Relaxed structures: Sn2GeSi

In Sn2GeSi, one Si atom in 8 was replaced by B, Co or As. All runs used one cell of 32 atoms, in which the atoms and the lattice relaxed.

Sn2GeSi (P-4m2), relaxed in PBE (CP2K):
{"group": "P-4m2", "cell": {"a": 4.358, "c": 6.173}, "sites": [["Ge", "1d", 0, 0, 0.5], ["Si", "1b", 0.5, 0.5, 0], ["Sn", "2g", 0, 0.5, 0.7553]]}

B substituting for Si in Sn2GeSi (P-4m2), 1 in 8, relaxed in PBEsol (VASP):
{"group": "I-42m", "cell": {"a": 11.988, "c": 12.009}, "sites": [["B", "2b", 0, 0, 0.5], ["Ge", "16j", 0.0022, 0.2459, 0.2538], ["Si", "2a", 0, 0, 0], ["Si", "4c", 0, 0.5, 0], ["Si", "8i", 0.246, 0.246, 0.4984], ["Sn", "8i", 0.1116, 0.1116, 0.3907], ["Sn", "8i", 0.1269, 0.1269, 0.8769], ["Sn", "16j", 0.1256, 0.3735, 0.1246]]}

B substituting for Si in Sn2GeSi (P-4m2), 1 in 8, relaxed in PBE (CP2K):
{"group": "I-42m", "cell": {"a": 12.217, "c": 12.242}, "sites": [["B", "2b", 0, 0, 0.5], ["Ge", "16j", 0.0019, 0.246, 0.2535], ["Si", "2a", 0, 0, 0], ["Si", "4c", 0, 0.5, 0], ["Si", "8i", 0.2461, 0.2461, 0.4987], ["Sn", "8i", 0.112, 0.112, 0.3907], ["Sn", "8i", 0.1268, 0.1268, 0.8773], ["Sn", "16j", 0.1257, 0.3737, 0.1241]]}

Co substituting for Si in Sn2GeSi (P-4m2), 1 in 8, spin-polarized, relaxed in PBEsol (VASP):
{"group": "I-42m", "cell": {"a": 12.088, "c": 12.028}, "sites": [["Co", "2a", 0, 0, 0], ["Ge", "16j", 0.0014, 0.248, 0.7531], ["Si", "2b", 0, 0, 0.5], ["Si", "4c", 0, 0.5, 0], ["Si", "8i", 0.2489, 0.2489, 0.4996], ["Sn", "8i", 0.1203, 0.1203, 0.8876], ["Sn", "8i", 0.1243, 0.1243, 0.375], ["Sn", "16j", 0.1253, 0.3742, 0.6233]]}

As substituting for Si in Sn2GeSi (P-4m2), 1 in 8, relaxed in PBEsol (VASP):
{"group": "I-42m", "cell": {"a": 12.153, "c": 12.147}, "sites": [["As", "2a", 0, 0, 0], ["Ge", "16j", 0.0017, 0.2507, 0.2507], ["Si", "2b", 0, 0, 0.5], ["Si", "4c", 0, 0.5, 0], ["Si", "8i", 0.2493, 0.2493, 0.5014], ["Sn", "8i", 0.1249, 0.1249, 0.378], ["Sn", "8i", 0.1293, 0.1293, 0.873], ["Sn", "16j", 0.1244, 0.375, 0.6225]]}

As substituting for Si in Sn2GeSi (P-4m2), 1 in 8, relaxed in r2SCAN (VASP):
{"group": "I-42m", "cell": {"a": 12.204, "c": 12.189}, "sites": [["As", "2a", 0, 0, 0], ["Ge", "16j", 0.0014, 0.2506, 0.2506], ["Si", "2b", 0, 0, 0.5], ["Si", "4c", 0, 0.5, 0], ["Si", "8i", 0.2492, 0.2492, 0.5013], ["Sn", "8i", 0.1248, 0.1248, 0.3776], ["Sn", "8i", 0.1292, 0.1292, 0.873], ["Sn", "16j", 0.1245, 0.3751, 0.6228]]}

As substituting for Si in Sn2GeSi (P-4m2), 1 in 8, relaxed in PBE (CP2K):
{"group": "I-42m", "cell": {"a": 12.385, "c": 12.39}, "sites": [["As", "2b", 0, 0, 0.5], ["Ge", "16j", 0.0015, 0.2509, 0.7508], ["Si", "2a", 0, 0, 0], ["Si", "4c", 0, 0.5, 0], ["Si", "8i", 0.2491, 0.2491, 0.0011], ["Sn", "8i", 0.1247, 0.1247, 0.8783], ["Sn", "8i", 0.1294, 0.1294, 0.3732], ["Sn", "16j", 0.1244, 0.3751, 0.1219]]}
